Relaxed structures: ScV2

Films of ScV2 with (110) faces were cut to different thicknesses. Each has the bulk's composition, and bare surfaces. The in-plane lattice was held at the bulk's, and all atoms relaxed.

ScV2 (I4/mmm), relaxed in PBEsol:
{"group": "I4/mmm", "cell": {"a": 3.169, "c": 9.697}, "sites": [["Sc", "2a", 0, 0, 0], ["V", "4e", 0, 0, 0.3004]]}

The (110) surface of ScV2 (I4/mmm), 4.5 Å film, relaxed in r2SCAN:
6
Lattice="5.3928 -0.0078 0 -1.9045 4.1205 0 0 0 15.2409" pbc="T T F"
Sc -0.952 2.06 5.687
V 1.234 0.571 7.118
V 2.254 3.542 7.118
V 3.206 1.482 8.123
V 0.282 2.631 8.123
Sc 0 0 9.554

The (110) surface of ScV2 (I4/mmm), 4.5 Å film, relaxed in PBEsol:
6
Lattice="5.3412 0.0001 0 -1.8803 4.0681 0 0 0 15.2409" pbc="T T F"
Sc -0.94 2.034 5.708
V 1.221 0.565 7.12
V 2.24 3.504 7.12
V 3.18 1.47 8.121
V 0.281 2.599 8.121
Sc 0 0 9.533

The (110) surface of ScV2 (I4/mmm), 6.7 Å film, relaxed in r2SCAN:
9
Lattice="5.3928 -0.0078 0 -1.9045 4.1205 0 0 0 17.4818" pbc="T T F"
Sc -0.952 2.06 6.293
V 1.81 0.837 6.635
V 1.678 3.276 6.635
Sc 0 0 8.741
V 2.722 1.258 8.741
V 0.767 2.855 8.741
V 1.81 0.837 10.847
V 1.678 3.276 10.847
Sc -0.952 2.06 11.189

The (110) surface of ScV2 (I4/mmm), 6.7 Å film, relaxed in PBEsol:
9
Lattice="5.3412 0.0001 0 -1.8803 4.0681 0 0 0 17.4818" pbc="T T F"
Sc -0.94 2.034 6.331
V 1.772 0.819 6.669
V 1.689 3.249 6.669
Sc 0 0 8.741
V 2.724 1.259 8.741
V 0.737 2.809 8.741
V 1.772 0.819 10.813
V 1.689 3.249 10.813
Sc -0.94 2.034 11.15

The (110) surface of ScV2 (I4/mmm), 9.0 Å film, relaxed in r2SCAN:
12
Lattice="5.3928 -0.0078 0 -1.9045 4.1205 0 0 0 19.7227" pbc="T T F"
Sc -0.952 2.06 6.267
V 1.821 0.842 6.632
V 1.667 3.271 6.632
Sc 0 0 8.679
V 2.689 1.243 8.742
V 0.799 2.87 8.742
V 1.752 0.81 10.981
Sc -0.952 2.06 11.044
V 1.737 3.303 10.981
V 2.619 1.211 13.091
V 0.869 2.902 13.091
Sc 0 0 13.455

The (110) surface of ScV2 (I4/mmm), 9.0 Å film, relaxed in PBEsol:
12
Lattice="5.3412 0.0001 0 -1.8803 4.0681 0 0 0 19.7227" pbc="T T F"
Sc -0.94 2.034 6.297
V 1.787 0.826 6.677
V 1.674 3.242 6.677
Sc 0 0 8.704
V 2.678 1.238 8.746
V 0.783 2.83 8.746
V 1.723 0.796 10.977
Sc -0.94 2.034 11.019
V 1.738 3.272 10.977
V 2.614 1.208 13.046
V 0.847 2.86 13.046
Sc 0 0 13.426

The (110) surface of ScV2 (I4/mmm), 11.2 Å film, relaxed in r2SCAN:
15
Lattice="5.3928 -0.0078 0 -1.9045 4.1205 0 0 0 21.9636" pbc="T T F"
Sc -0.952 2.06 6.251
V 1.824 0.843 6.612
V 1.665 3.27 6.612
Sc 0 0 8.662
V 2.683 1.24 8.739
V 0.805 2.872 8.739
V 1.778 0.822 10.982
Sc -0.952 2.06 10.982
V 1.71 3.291 10.982
V 2.683 1.24 13.225
V 0.805 2.872 13.225
Sc 0 0 13.302
V 1.824 0.843 15.351
V 1.665 3.27 15.351
Sc -0.952 2.06 15.712

The (110) surface of ScV2 (I4/mmm), 11.2 Å film, relaxed in PBEsol:
15
Lattice="5.3412 0.0001 0 -1.8803 4.0681 0 0 0 21.9636" pbc="T T F"
Sc -0.94 2.034 6.292
V 1.793 0.829 6.668
V 1.668 3.24 6.668
Sc 0 0 8.691
V 2.674 1.236 8.761
V 0.787 2.832 8.761
V 1.752 0.81 10.982
Sc -0.94 2.034 10.982
V 1.709 3.258 10.982
V 2.674 1.236 13.203
V 0.787 2.832 13.203
Sc 0 0 13.273
V 1.793 0.829 15.295
V 1.668 3.24 15.295
Sc -0.94 2.034 15.671
